Monoclinic In6Ga2Bi from first principles

The starting structure is a calculated one from the Alexandria database (agm005652507).

Method
We optimised the atoms and lattice with plane-wave PBEsol in our DFT code, keeping the symmetry.

Computing times, on virtual CPUs of a shared AMD EPYC server
Method | k-points | One run
PBEsol (our DFT code) | 8×8×4 | 76 s on 1 CPU
r2SCAN (GPAW) | 8×8×4 | not given
HSE06 (our DFT code) | 8×8×4 | 1.9 min on 8 CPUs
HISS+SOC (our DFT code) | 8×8×4 | 5 min on 16 CPUs
One run is the wall time to compute the 9-atom cell from scratch, at fixed geometry with those k-points, plus any analysis of its bands, orbitals and charges, which differs between methods.

The density of states is a broadened average over interpolated bands, and can be 20% or more from the value at the Fermi level itself.

Structure
data_In6Ga2Bi
_symmetry_space_group_name_H-M 'C2/m'
_symmetry_Int_Tables_number 12
_cell_length_a 10.697
_cell_length_b 4.694
_cell_length_c 9.766
_cell_angle_alpha 90
_cell_angle_beta 114.98
_cell_angle_gamma 90
loop_
_atom_site_label
_atom_site_fract_x
_atom_site_fract_y
_atom_site_fract_z
Ga1 0.0083 0 0.3406
In1 0.3423 0 0.4593
In2 0.3473 0 0.125
In3 0.6883 0 0.2328
Bi1 0 0 0

Stability
At 0 K, PBEsol finds it unstable against strain. In PBEsol it is unstable against its elements.

Properties
Property | PBEsol
Formation energy (eV/atom) | 0.033
Volume per atom (Å³) | 24.70
Density of states at E_F (states/eV per atom) | 0.43
Highest phonon at Γ (cm⁻¹) | 111

It has no band gap in PBEsol. It has none in HSE06 or HISS+SOC either. With 11×11×5 k-points in place of 8×8×4, PBEsol gives a density of states at E_F of 0.48 states/eV per atom. r2SCAN in our DFT code has no result, as its relaxation didn't settle in 14 steps. The machine-learned potential PET-MAD-S 1.6 has no result, as it relaxes the parent to another structure.